Relaxed structures: Sn3PtS7Se

In Sn3PtS7Se, one S atom in 14 (site 4 of 5) was replaced by N or Sb. All runs used one cell of 24 atoms, in which the atoms and the lattice relaxed.

N substituting for S (site 4 of 5) in Sn3PtS7Se (Cm), 1 in 14, spin-polarized, relaxed in r2SCAN:
24
Lattice="2.1051 -3.6923 5.9426 2.1427 3.7592 5.9709 -10.3619 -3.7563 5.8447" pbc="T T T"
S 0.146 0.047 2.334
Sn -1.035 -1.792 3.708
N -5.411 -2.533 4.841
S 1.124 -1.642 5.107
S 1.156 1.749 5.103
S -2.045 0.064 5.18
Sn -6.127 -3.712 6.579
Sn 0.038 0.077 6.699
S -4.053 -3.692 8.113
S -7.24 -2.021 8.179
S -3.983 -0.026 8.171
S 2.134 0.101 8.203
S -1.011 -1.632 8.267
S -1.075 1.765 8.314
Sn -5.04 -5.587 9.574
Pt -8.24 -3.722 9.569
Sn -5.118 -1.83 9.594
Sn 1.12 -1.783 9.656
Pt -2.083 0.021 9.655
S -2.974 -1.744 10.992
Se -6.238 -3.727 11.103
S -6.104 0.038 11.073
Se -0.08 0.091 11.187
S -5.077 -1.641 14.167

N substituting for S (site 4 of 5) in Sn3PtS7Se (Cm), 1 in 14, spin-polarized, relaxed in PBEsol:
24
Lattice="2.0916 -3.6672 5.8963 2.1313 3.7409 5.928 -10.2884 -3.7348 5.7941" pbc="T T T"
S 0.158 0.051 2.304
Sn -1.032 -1.776 3.683
N -5.372 -2.522 4.799
S 1.13 -1.634 5.07
S 1.173 1.749 5.061
S -2.052 0.078 5.15
Sn -6.078 -3.69 6.519
Sn 0.04 0.085 6.649
S -3.992 -3.667 8.036
S -7.203 -2.006 8.11
S -3.936 -0.029 8.088
S 2.148 0.112 8.131
S -1.015 -1.622 8.204
S -1.084 1.767 8.256
Sn -4.996 -5.551 9.496
Pt -8.179 -3.7 9.489
Sn -5.079 -1.82 9.517
Sn 1.118 -1.759 9.582
Pt -2.074 0.027 9.585
S -2.93 -1.746 10.903
Se -6.203 -3.707 11.031
S -6.09 0.033 10.992
Se -0.088 0.097 11.124
S -5.045 -1.632 14.057

Sb substituting for S (site 4 of 5) in Sn3PtS7Se (Cm), 1 in 14, relaxed in r2SCAN:
24
Lattice="2.1286 -3.7087 5.9655 2.0801 3.7383 6.0012 -10.6585 -3.6272 6.0222" pbc="T T T"
S 0.116 -0.011 2.337
Sn -1.028 -1.88 3.681
S 1.101 -1.708 5.097
S 1.043 1.663 5.125
Sb -5 -1.618 5.193
S -2.105 -0.038 5.181
Sn -0.031 -0.065 6.73
Sn -6.485 -3.559 6.762
S -1.078 -1.8 8.242
S 2.074 -0.012 8.222
S -4.312 -3.62 8.298
S -1.109 1.675 8.295
S -7.565 -1.905 8.429
S -4.198 0.115 8.415
Sn 1.025 -1.892 9.65
Sn -5.449 -5.513 9.743
Pt -2.157 0.052 9.725
Pt -8.588 -3.612 9.773
Sn -5.36 -1.757 9.77
S -3.217 -1.539 11.162
Se -0.138 -0.011 11.21
S -6.493 0.061 11.235
Se -6.582 -3.609 11.291
S -5.461 -1.542 14.347

Sb substituting for S (site 4 of 5) in Sn3PtS7Se (Cm), 1 in 14, relaxed in PBEsol:
24
Lattice="2.1024 -3.6745 5.9006 2.0605 3.7106 5.938 -10.5904 -3.6045 5.9726" pbc="T T T"
S 0.116 -0.003 2.297
Sn -1.032 -1.861 3.641
S 1.097 -1.699 5.044
Sb -4.939 -1.564 5.143
S -2.141 -0.039 5.135
S 1.045 1.663 5.075
Sn -6.434 -3.525 6.687
Sn -0.044 -0.059 6.657
S 2.073 -0.006 8.124
S -4.252 -3.61 8.213
S -1.113 -1.778 8.166
S -1.136 1.676 8.207
S -4.171 0.102 8.313
S -7.532 -1.886 8.35
Sn 1.001 -1.865 9.554
Pt -2.153 0.048 9.62
Sn -5.424 -5.487 9.653
Pt -8.539 -3.586 9.681
Sn -5.325 -1.763 9.678
S -3.181 -1.538 11.056
S -6.485 0.039 11.136
Se -0.164 0.002 11.123
Se -6.557 -3.594 11.209
S -5.454 -1.53 14.2
